Computed properties of LuNbN2 (P63/mmc)

The starting structure is a calculated one, made by putting other elements into a structure from the Materials Project or the Crystallography Open Database and relaxing it with the learned potential PET-OMat.

The geometry is from r2SCAN (VASP, 520 eV cutoff) under symmetry constraints. Single-point runs followed with the hybrid HSE06 (VASP). Values from PBEsol (VASP) follow a separate relaxation.

Computing times, on virtual CPUs of a shared Intel Xeon server
Method | k-points | One run
r2SCAN (VASP) | 15×15×4 | not given
PBEsol (VASP) | 15×15×4 | not given
MS2 (VASP) | 15×15×4 | not given
SCAN+rVV10 (VASP) | 15×15×4 | not given
HSE06 (VASP) | 14×14×4 | not given
sX-LDA (VASP) | 8×8×2 | not given
PBEsol+DMFT (w2dynamics) | 18×18×6 | 11 min on 8 CPUs
One run is the wall time to compute the 8-atom cell from scratch, at fixed geometry with those k-points, plus any analysis of its bands, orbitals and charges, which differs between methods. HSE06 (VASP) takes its exact exchange from every second k-point along each axis. DMFT's k-points and times are for primitive cells, which can have fewer atoms, and one run covers its bands and all the iterations of its loop.

The crystal is hexagonal (P63/mmc). Its primitive cell in JSON:
{"lattice_angstrom": [[3.1493, 0.0, 0.0], [-1.5747, 2.7274, 0.0], [0.0, 0.0, 10.899]], "species": ["N", "N", "N", "N", "Nb", "Nb", "Lu", "Lu"], "fractional": [[0.3333, 0.6667, 0.6286], [0.6667, 0.3333, 0.3714], [0.6667, 0.3333, 0.1286], [0.3333, 0.6667, 0.8714], [0.3333, 0.6667, 0.25], [0.6667, 0.3333, 0.75], [0.0, 0.0, 0.0], [0.0, 0.0, 0.5]]}

At 0 K, the machine-learned potential PET-OMAD-S finds no imaginary vibration in a supercell of 32 atoms.

Property | r2SCAN | HSE06 | PBEsol
Band gap (eV) | 0.30 | 0.67 | 0.00
Formation energy (eV/atom) | −1.775 | n/a | −1.732
Volume per atom (Å³) | 11.70 | n/a | 11.43
Bulk modulus (GPa) | 260 | n/a | 265
Harmonic-mean electron mass (m_e) | 0.327 | n/a | n/a
Harmonic-mean hole mass (m_e) | 0.07 | n/a | n/a

In r2SCAN the valence edge is mainly Nb d and N p; the conduction edge is mainly Lu d and N p. Dynamical mean-field theory (PBEsol+DMFT in w2dynamics; U = 3.1 eV and J = 0.48 eV on Nb d; a static U of 6 eV on N p; no 4f states) describes the paramagnet at 600 K. Such results depend on U and J, and a gap is typically 0.6 eV off. The paramagnet is an insulator, whose gap is set by a wide band with few states. It has a gap of about 0.4 eV and no large unscreened d moment.